Relaxed structures: TiNbMo5

A uniaxial stress strained TiNbMo5 along [010]. Positive strain is tensile. Indices refer to the conventional cell of the ordered crystal (Fmm2). The atoms and the rest of the lattice relaxed, so that the only stress is the imposed one.

TiNbMo5 (Fmm2), relaxed in r2SCAN (VASP):
{"group": "Fmm2", "cell": {"a": 3.17, "b": 4.521, "c": 31.437}, "sites": [["Mo", "4a", 0, 0, 0.2883], ["Mo", "4a", 0, 0, 0.4281], ["Mo", "4a", 0, 0, 0.5681], ["Mo", "4a", 0, 0, 0.8577], ["Mo", "4a", 0, 0, 0.9985], ["Nb", "4a", 0, 0, 0.1415], ["Ti", "4a", 0, 0, 0.7178]]}

TiNbMo5 (Fmm2), relaxed in PBEsol (VASP):
{"group": "Fmm2", "cell": {"a": 3.144, "b": 4.485, "c": 31.152}, "sites": [["Mo", "4a", 0, 0, 0.2879], ["Mo", "4a", 0, 0, 0.4281], ["Mo", "4a", 0, 0, 0.5685], ["Mo", "4a", 0, 0, 0.8575], ["Mo", "4a", 0, 0, 0.9986], ["Nb", "4a", 0, 0, 0.1417], ["Ti", "4a", 0, 0, 0.7177]]}

TiNbMo5 (Fmm2), -1% uniaxial strain along [010], relaxed in r2SCAN (VASP):
{"group": "Fmm2", "cell": {"a": 3.176, "b": 4.476, "c": 31.585}, "sites": [["Mo", "4a", 0, 0, 0.2883], ["Mo", "4a", 0, 0, 0.4281], ["Mo", "4a", 0, 0, 0.5681], ["Mo", "4a", 0, 0, 0.8578], ["Mo", "4a", 0, 0, 0.9984], ["Nb", "4a", 0, 0, 0.1415], ["Ti", "4a", 0, 0, 0.7178]]}

TiNbMo5 (Fmm2), -1% uniaxial strain along [010], relaxed in PBEsol (VASP):
{"group": "Fmm2", "cell": {"a": 3.15, "b": 4.44, "c": 31.295}, "sites": [["Mo", "4a", 0, 0, 0.2879], ["Mo", "4a", 0, 0, 0.4281], ["Mo", "4a", 0, 0, 0.5684], ["Mo", "4a", 0, 0, 0.8575], ["Mo", "4a", 0, 0, 0.9986], ["Nb", "4a", 0, 0, 0.1418], ["Ti", "4a", 0, 0, 0.7177]]}

TiNbMo5 (Fmm2), -0.5% uniaxial strain along [010], relaxed in r2SCAN (VASP):
{"group": "Fmm2", "cell": {"a": 3.173, "b": 4.498, "c": 31.512}, "sites": [["Mo", "4a", 0, 0, 0.2883], ["Mo", "4a", 0, 0, 0.4281], ["Mo", "4a", 0, 0, 0.5681], ["Mo", "4a", 0, 0, 0.8577], ["Mo", "4a", 0, 0, 0.9985], ["Nb", "4a", 0, 0, 0.1415], ["Ti", "4a", 0, 0, 0.7178]]}

TiNbMo5 (Fmm2), -0.5% uniaxial strain along [010], relaxed in PBEsol (VASP):
{"group": "Fmm2", "cell": {"a": 3.147, "b": 4.463, "c": 31.223}, "sites": [["Mo", "4a", 0, 0, 0.2879], ["Mo", "4a", 0, 0, 0.4281], ["Mo", "4a", 0, 0, 0.5684], ["Mo", "4a", 0, 0, 0.8575], ["Mo", "4a", 0, 0, 0.9986], ["Nb", "4a", 0, 0, 0.1418], ["Ti", "4a", 0, 0, 0.7177]]}

TiNbMo5 (Fmm2), +0.5% uniaxial strain along [010], relaxed in r2SCAN (VASP):
{"group": "Fmm2", "cell": {"a": 3.167, "b": 4.543, "c": 31.364}, "sites": [["Mo", "4a", 0, 0, 0.2883], ["Mo", "4a", 0, 0, 0.4281], ["Mo", "4a", 0, 0, 0.5681], ["Mo", "4a", 0, 0, 0.8577], ["Mo", "4a", 0, 0, 0.9985], ["Nb", "4a", 0, 0, 0.1414], ["Ti", "4a", 0, 0, 0.7178]]}

TiNbMo5 (Fmm2), +0.5% uniaxial strain along [010], relaxed in PBEsol (VASP):
{"group": "Fmm2", "cell": {"a": 3.141, "b": 4.508, "c": 31.082}, "sites": [["Mo", "4a", 0, 0, 0.2879], ["Mo", "4a", 0, 0, 0.4281], ["Mo", "4a", 0, 0, 0.5685], ["Mo", "4a", 0, 0, 0.8574], ["Mo", "4a", 0, 0, 0.9987], ["Nb", "4a", 0, 0, 0.1417], ["Ti", "4a", 0, 0, 0.7177]]}

TiNbMo5 (Fmm2), +1% uniaxial strain along [010], relaxed in r2SCAN (VASP):
{"group": "Fmm2", "cell": {"a": 3.164, "b": 4.566, "c": 31.291}, "sites": [["Mo", "4a", 0, 0, 0.2884], ["Mo", "4a", 0, 0, 0.4281], ["Mo", "4a", 0, 0, 0.5681], ["Mo", "4a", 0, 0, 0.8577], ["Mo", "4a", 0, 0, 0.9986], ["Nb", "4a", 0, 0, 0.1414], ["Ti", "4a", 0, 0, 0.7177]]}

TiNbMo5 (Fmm2), +1% uniaxial strain along [010], relaxed in PBEsol (VASP):
{"group": "Fmm2", "cell": {"a": 3.138, "b": 4.53, "c": 31.014}, "sites": [["Mo", "4a", 0, 0, 0.2879], ["Mo", "4a", 0, 0, 0.4281], ["Mo", "4a", 0, 0, 0.5685], ["Mo", "4a", 0, 0, 0.8574], ["Mo", "4a", 0, 0, 0.9987], ["Nb", "4a", 0, 0, 0.1417], ["Ti", "4a", 0, 0, 0.7177]]}

TiNbMo5 (Fmm2), +1% uniaxial strain along [010], other dimensions held, relaxed in r2SCAN (VASP):
{"group": "Fmm2", "cell": {"a": 3.17, "b": 4.566, "c": 31.437}, "sites": [["Mo", "4a", 0, 0, 0.2885], ["Mo", "4a", 0, 0, 0.4281], ["Mo", "4a", 0, 0, 0.568], ["Mo", "4a", 0, 0, 0.8578], ["Mo", "4a", 0, 0, 0.9985], ["Nb", "4a", 0, 0, 0.1413], ["Ti", "4a", 0, 0, 0.7179]]}

TiNbMo5 (Fmm2), +1% uniaxial strain along [010], other dimensions held, relaxed in PBEsol (VASP):
{"group": "Fmm2", "cell": {"a": 3.144, "b": 4.53, "c": 31.152}, "sites": [["Mo", "4a", 0, 0, 0.2881], ["Mo", "4a", 0, 0, 0.4281], ["Mo", "4a", 0, 0, 0.5683], ["Mo", "4a", 0, 0, 0.8575], ["Mo", "4a", 0, 0, 0.9986], ["Nb", "4a", 0, 0, 0.1415], ["Ti", "4a", 0, 0, 0.7178]]}
